AuInSb (P3m1)

The starting structure is a calculated one from the Alexandria database (agm003158922).

The geometry is from r2SCAN (our DFT code, 500 eV cutoff) under symmetry constraints. Values from PBEsol (our DFT code) follow a separate relaxation.

Computing times, on virtual CPUs of a shared Intel Xeon server
Method | k-points | One run
r2SCAN (our DFT code) | 10×10×8 | 82 s on 1 CPU
r2SCAN (VASP) | 10×10×8 | not given
PBEsol (our DFT code) | 10×10×8 | 57 s on 1 CPU
MS2 (GPAW) | 10×10×8 | not given
OFR2 (VASP) | 10×10×8 | not given
HSE06 (our DFT code) | 8×8×7 | 2.3 min on 2 CPUs
HSEsol+SOC (our DFT code) | 8×8×7 | 5.1 min on 8 CPUs
One run is the wall time to compute the 3-atom cell from scratch, at fixed geometry with those k-points, plus any analysis of its bands, orbitals and charges, which differs between methods.

The plasma energy is the unscreened one, from the bands' slopes on the Fermi surface, which was sampled on a fine grid of its own, and not on the k-mesh. It is not the plasmon's energy, which is shifted by transitions between bands. Among metals that have been measured, Drude fits to optical data mostly come within 10% of such values for simple and noble metals. They are up to about 40% lower for transition metals and their compounds, and lower still for strongly correlated ones. The mean over directions is a root mean square. Spin-orbit coupling can matter with Au: in tests on metals with 5d elements, it lowered the plasma energy by 5% typically and 17% at most. The product ρλ of resistivity and mean free path follows from the Fermi surface alone, which was sampled on a fine grid of its own, and not on the k-mesh. It assumes one mean free path λ for all electrons, and gives neither ρ nor λ by itself. The smaller it is, the less resistivity a thin film's or wire's surfaces add. As a guide to real films it is rough: among metals that have been measured, fits to resistivity against thickness match it for some, and are larger for most, at times tenfold. The mean over directions is a harmonic one. Spin-orbit coupling can matter with Au: in tests on W and Pt, it raised ρλ by 10 to 25%.

The crystal is trigonal (P3m1). Its primitive cell in POSCAR format:
AuInSb
1.0
4.254 0 0
-2.127 3.6841 0
0 0 4.7461
In Sb Au
1 1 1
Direct
0.3333 0.6667 0.3077
0.6667 0.3333 0.7305
0 0 0.0079

At 0 K, PBEsol finds no imaginary vibration in a supercell of 144 atoms, though the machine-learned potential SevenNet-l3i5 finds almost no stiffness against one strain.

Formation energy (eV/atom): r2SCAN gives −0.085, PBEsol gives −0.067
Volume per atom (Å³): r2SCAN gives 24.79, PBEsol gives 24.18
Drude plasma energy (mean over directions), in eV: r2SCAN gives 8.04, PBEsol gives 8.14
Resistivity times mean free path, ρλ (mean over directions), in 10⁻¹⁶ Ω m²: r2SCAN gives 8.94, PBEsol gives 8.64

It has no band gap in r2SCAN. It has none in HSE06 or HSEsol+SOC either.